Orthorhombic Ba2PtO4 from first principles

This crystal was modelled from Ca2PtO4 (Pbam) by replacing Ca by Ba.

Method
Structure relaxed by HSE06 in our DFT code. Also run on that structure: r2SCAN+rVV10 (VASP) and TASK (VASP). Relaxed separately: r2SCAN (our DFT code).

Computing times, on virtual CPUs of a shared AMD EPYC server
Method | k-points | One run
HSE06 (our DFT code) | 3×2×5 | 42 s on 2 CPUs
r2SCAN (our DFT code) | 4×2×7 | 56 s on 1 CPU
r2SCAN+rVV10 (VASP) | 4×2×7 | not given
TASK (VASP) | 4×2×7 | not given
revM11 (VASP) | 2×1×4 | not given
One run is the wall time to compute the 14-atom cell from scratch, at fixed geometry with those k-points, plus any analysis of its bands, orbitals and charges, which differs between methods. Semilocal runs correct the energies, forces and stresses of HSE06 (our DFT code) for a coarse k-mesh, and a single run's time leaves them out.

Spin-orbit coupling is left out of the properties listed below, though the crystal holds Pt. TASK is a meta-GGA for band gaps, whose exchange depends strongly on the kinetic energy density, with LDA correlation. The HSE06 k-mesh is coarse, which can put its gap about 0.05 eV off.

Properties
Property | Method and value
Band gap (eV) | HSE06 gives 2.32, r2SCAN gives 0.98, r2SCAN+rVV10 gives 0.98, TASK gives 1.11
Formation energy (eV/atom) | HSE06 gives −1.741, r2SCAN gives −1.916
Volume per atom (Å³) | HSE06 gives 16.02, r2SCAN gives 16.16
Harmonic-mean electron mass (m_e) | TASK gives 6.038
Harmonic-mean hole mass (m_e) | r2SCAN gives 2.58, r2SCAN+rVV10 gives 2.37, TASK gives 2.51
Highest TO phonon at Γ (cm⁻¹) | HSE06 gives 591, r2SCAN gives 567

revM11 typically makes a semiconductor's gap 4.3 eV too wide. The hybrid revM11 in the program VASP disagrees on the band gap, giving 7.66 eV. The machine-learned potential MACE-MPA-0 has no result, as it relaxes the crystal to another structure.

Stability
At 0 K, HSE06 finds no imaginary vibration at the zone centre.

Structure
data_Ba2PtO4
_symmetry_space_group_name_H-M 'Pbam'
_symmetry_Int_Tables_number 55
_cell_length_a 6.434
_cell_length_b 10.347
_cell_length_c 3.368
_cell_angle_alpha 90
_cell_angle_beta 90
_cell_angle_gamma 90
loop_
_atom_site_label
_atom_site_fract_x
_atom_site_fract_y
_atom_site_fract_z
O1 0.1784 0.0498 0
O2 0.3774 0.3194 0.5
Ba1 0.0737 0.3242 0
Pt1 0 0 0.5

Ba has 7 O at 2.58 to 2.92 Å; Pt has 6 O at 2.03 to 2.10 Å.